Crystal record: Ru2CN (Pmm2)

Ru2CN was modelled from Mo2CN (Pmm2) by replacing Mo by Ru.

How was it computed?
PBE: plane-wave DFT, gave the structure
PET-OMat-S: machine-learned potential, relaxed for itself

Computing times, on virtual CPUs of a shared Intel Xeon (Granite Rapids) server
Method | k-points | One run
PBE | 13×13×8 | 48 s on 1 CPU
r2SCAN | 13×13×8 | 70 s on 1 CPU
PET-OMat-S | n/a | under 1 s on 1 CPU
One run is the wall time to compute the 4-atom cell from scratch, at fixed geometry with those k-points, plus any analysis of its bands, orbitals and charges, which differs between methods.

A machine-learned potential finds that this structure, once disturbed, distorts and gains at least 321 meV per atom. The density of states is a broadened average over interpolated bands, and can be 20% or more from the value at the Fermi level itself. The formation energy's elemental references include diamond-cubic C. The Fermi velocity is from interpolated bands, which at times puts it 10 to 20% too low.

Where are the atoms?
The crystal is orthorhombic (Pmm2). Its primitive cell in POSCAR format:
Ru2CN
1.0
0 0 2.6928
-2.82 0 0
0 -5.3175 0
C N Ru
1 1 2
Direct
0 0 0.9954
0 0.5 0.4933
0.5 0.5 0.154
0.5 0 0.6906

What is known of its stability?
At 0 K, PBE finds it unstable, with imaginary vibration at the zone centre (down to 112i cm⁻¹). In PBE it is unstable against its elements.

What does the calculation predict?
Property | Method and value
Formation energy (eV/atom) | PBE gives 0.718, PET-OMat-S gives 0.702
Volume per atom (Å³) | PBE gives 10.10, PET-OMat-S gives 10.16
Density of states at E_F (states/eV per atom) | PBE gives 0.77
Highest phonon at Γ (cm⁻¹) | PBE gives 626, PET-OMat-S gives 588
Mean Fermi velocity (10⁵ m/s) | PBE gives 3.3

It has no band gap in PBE, and the states at the Fermi level are mainly Ru d.